Relaxed structures: LiCaSn

In LiCaSn, one Li atom in 12 (3-fold site) was replaced by Ni, Zn or Cd. All runs used one cell of 36 atoms, in which the atoms and the lattice relaxed.

LiCaSn (P-6m2), relaxed in r2SCAN+rVV10:
{"group": "P-6m2", "cell": {"a": 4.883, "c": 10.773}, "sites": [["Ca", "1b", 0, 0, 0.5], ["Ca", "2g", 0, 0, 0.1669], ["Li", "1e", "2/3", "1/3", 0], ["Li", "2h", "1/3", "2/3", 0.302], ["Sn", "1c", "1/3", "2/3", 0], ["Sn", "2i", "2/3", "1/3", 0.3543]]}

Ni substituting for Li (3-fold site) in LiCaSn (P-6m2), 1 in 12, relaxed in r2SCAN:
{"group": "P-6m2", "cell": {"a": 9.696, "c": 10.951}, "sites": [["Ca", "1f", "2/3", "1/3", 0.5], ["Ca", "2i", "2/3", "1/3", 0.1707], ["Ca", "3k", 0.1692, 0.3383, 0.5], ["Ca", "6n", 0.1603, 0.3206, 0.1683], ["Li", "2h", "1/3", "2/3", 0.2934], ["Li", "3j", 0.0029, 0.5015, 0], ["Li", "6n", 0.3339, 0.167, 0.3138], ["Ni", "1a", 0, 0, 0], ["Sn", "1c", "1/3", "2/3", 0], ["Sn", "2g", 0, 0, 0.3595], ["Sn", "3j", 0.3186, 0.1593, 0], ["Sn", "6n", 0.5001, 0.0002, 0.3532]]}

Ni substituting for Li (3-fold site) in LiCaSn (P-6m2), 1 in 12, relaxed in PBEsol:
{"group": "P-6m2", "cell": {"a": 9.626, "c": 10.723}, "sites": [["Ca", "1f", "2/3", "1/3", 0.5], ["Ca", "2i", "2/3", "1/3", 0.1697], ["Ca", "3k", 0.1689, 0.3378, 0.5], ["Ca", "6n", 0.1604, 0.3208, 0.1678], ["Li", "2h", "1/3", "2/3", 0.2938], ["Li", "3j", 0.0023, 0.5011, 0], ["Li", "6n", 0.3339, 0.167, 0.3134], ["Ni", "1a", 0, 0, 0], ["Sn", "1c", "1/3", "2/3", 0], ["Sn", "2g", 0, 0, 0.3559], ["Sn", "3j", 0.3192, 0.1596, 0], ["Sn", "6n", 0.0001, 0.5, 0.3498]]}

Ni substituting for Li (3-fold site) in LiCaSn (P-6m2), 1 in 12, relaxed in r2SCAN+rVV10:
{"group": "P-6m2", "cell": {"a": 9.667, "c": 10.869}, "sites": [["Ca", "1f", "2/3", "1/3", 0.5], ["Ca", "2i", "2/3", "1/3", 0.1703], ["Ca", "3k", 0.1688, 0.3377, 0.5], ["Ca", "6n", 0.1608, 0.3215, 0.1683], ["Li", "2h", "1/3", "2/3", 0.2938], ["Li", "3j", 0.0028, 0.5014, 0], ["Li", "6n", 0.3339, 0.1669, 0.3127], ["Ni", "1a", 0, 0, 0], ["Sn", "1c", "1/3", "2/3", 0], ["Sn", "2g", 0, 0, 0.3581], ["Sn", "3j", 0.319, 0.1595, 0], ["Sn", "6n", 0.5001, 0.0001, 0.3524]]}

Zn substituting for Li (3-fold site) in LiCaSn (P-6m2), 1 in 12, relaxed in r2SCAN:
{"group": "P-6m2", "cell": {"a": 9.745, "c": 10.883}, "sites": [["Ca", "1f", "2/3", "1/3", 0.5], ["Ca", "2i", "2/3", "1/3", 0.1706], ["Ca", "3k", 0.1674, 0.3348, 0.5], ["Ca", "6n", 0.1661, 0.3323, 0.168], ["Li", "2h", "1/3", "2/3", 0.3013], ["Li", "3j", 0.0035, 0.5017, 0], ["Li", "6n", 0.3329, 0.1664, 0.3077], ["Sn", "1c", "1/3", "2/3", 0], ["Sn", "2g", 0, 0, 0.3563], ["Sn", "3j", 0.3289, 0.1645, 0], ["Sn", "6n", 0.5, 0, 0.3548], ["Zn", "1a", 0, 0, 0]]}

Zn substituting for Li (3-fold site) in LiCaSn (P-6m2), 1 in 12, relaxed in PBEsol:
{"group": "P-6m2", "cell": {"a": 9.667, "c": 10.691}, "sites": [["Ca", "1f", "2/3", "1/3", 0.5], ["Ca", "2i", "2/3", "1/3", 0.1702], ["Ca", "3k", 0.1671, 0.3343, 0.5], ["Ca", "6n", 0.166, 0.332, 0.168], ["Li", "2h", "1/3", "2/3", 0.3017], ["Li", "3j", 0.0032, 0.5016, 0], ["Li", "6n", 0.3331, 0.1665, 0.3075], ["Sn", "1c", "1/3", "2/3", 0], ["Sn", "2g", 0, 0, 0.3533], ["Sn", "3j", 0.3295, 0.1648, 0], ["Sn", "6n", 0.0001, 0.5001, 0.3523], ["Zn", "1a", 0, 0, 0]]}

Zn substituting for Li (3-fold site) in LiCaSn (P-6m2), 1 in 12, relaxed in r2SCAN+rVV10:
{"group": "P-6m2", "cell": {"a": 9.712, "c": 10.817}, "sites": [["Ca", "1f", "2/3", "1/3", 0.5], ["Ca", "2i", "2/3", "1/3", 0.1705], ["Ca", "3k", 0.1673, 0.3346, 0.5], ["Ca", "6n", 0.1662, 0.3324, 0.1681], ["Li", "2h", "1/3", "2/3", 0.3011], ["Li", "3j", 0.0034, 0.5017, 0], ["Li", "6n", 0.3329, 0.1665, 0.3069], ["Sn", "1c", "1/3", "2/3", 0], ["Sn", "2g", 0, 0, 0.3554], ["Sn", "3j", 0.3289, 0.1645, 0], ["Sn", "6n", 0.5, 0, 0.3542], ["Zn", "1a", 0, 0, 0]]}

Cd substituting for Li (3-fold site) in LiCaSn (P-6m2), 1 in 12, relaxed in r2SCAN:
{"group": "P-6m2", "cell": {"a": 9.791, "c": 10.879}, "sites": [["Ca", "1f", "2/3", "1/3", 0.5], ["Ca", "2i", "2/3", "1/3", 0.171], ["Ca", "3k", 0.1663, 0.3327, 0.5], ["Ca", "6n", 0.1684, 0.3367, 0.1685], ["Cd", "1a", 0, 0, 0], ["Li", "2h", "1/3", "2/3", 0.3066], ["Li", "3j", 0.0034, 0.5017, 0], ["Li", "6n", 0.3329, 0.1664, 0.3055], ["Sn", "1c", "1/3", "2/3", 0], ["Sn", "2g", 0, 0, 0.3547], ["Sn", "3j", 0.3385, 0.1692, 0], ["Sn", "6n", 0.5, 0, 0.3555]]}

Cd substituting for Li (3-fold site) in LiCaSn (P-6m2), 1 in 12, relaxed in PBEsol:
{"group": "P-6m2", "cell": {"a": 9.711, "c": 10.688}, "sites": [["Ca", "1f", "2/3", "1/3", 0.5], ["Ca", "2i", "2/3", "1/3", 0.1709], ["Ca", "3k", 0.1662, 0.3324, 0.5], ["Ca", "6n", 0.168, 0.3361, 0.1684], ["Cd", "1a", 0, 0, 0], ["Li", "2h", "1/3", "2/3", 0.3068], ["Li", "3j", 0.0034, 0.5017, 0], ["Li", "6n", 0.333, 0.1665, 0.3058], ["Sn", "1c", "1/3", "2/3", 0], ["Sn", "2g", 0, 0, 0.3518], ["Sn", "3j", 0.3389, 0.1694, 0], ["Sn", "6n", 0.0001, 0.5, 0.353]]}

Cd substituting for Li (3-fold site) in LiCaSn (P-6m2), 1 in 12, relaxed in r2SCAN+rVV10:
{"group": "P-6m2", "cell": {"a": 9.757, "c": 10.811}, "sites": [["Ca", "1f", "2/3", "1/3", 0.5], ["Ca", "2i", "2/3", "1/3", 0.171], ["Ca", "3k", 0.1663, 0.3326, 0.5], ["Ca", "6n", 0.1683, 0.3366, 0.1685], ["Cd", "1a", 0, 0, 0], ["Li", "2h", "1/3", "2/3", 0.3061], ["Li", "3j", 0.0033, 0.5017, 0], ["Li", "6n", 0.3329, 0.1665, 0.3049], ["Sn", "1c", "1/3", "2/3", 0], ["Sn", "2g", 0, 0, 0.3539], ["Sn", "3j", 0.3385, 0.1693, 0], ["Sn", "6n", 0, 0.5, 0.3549]]}
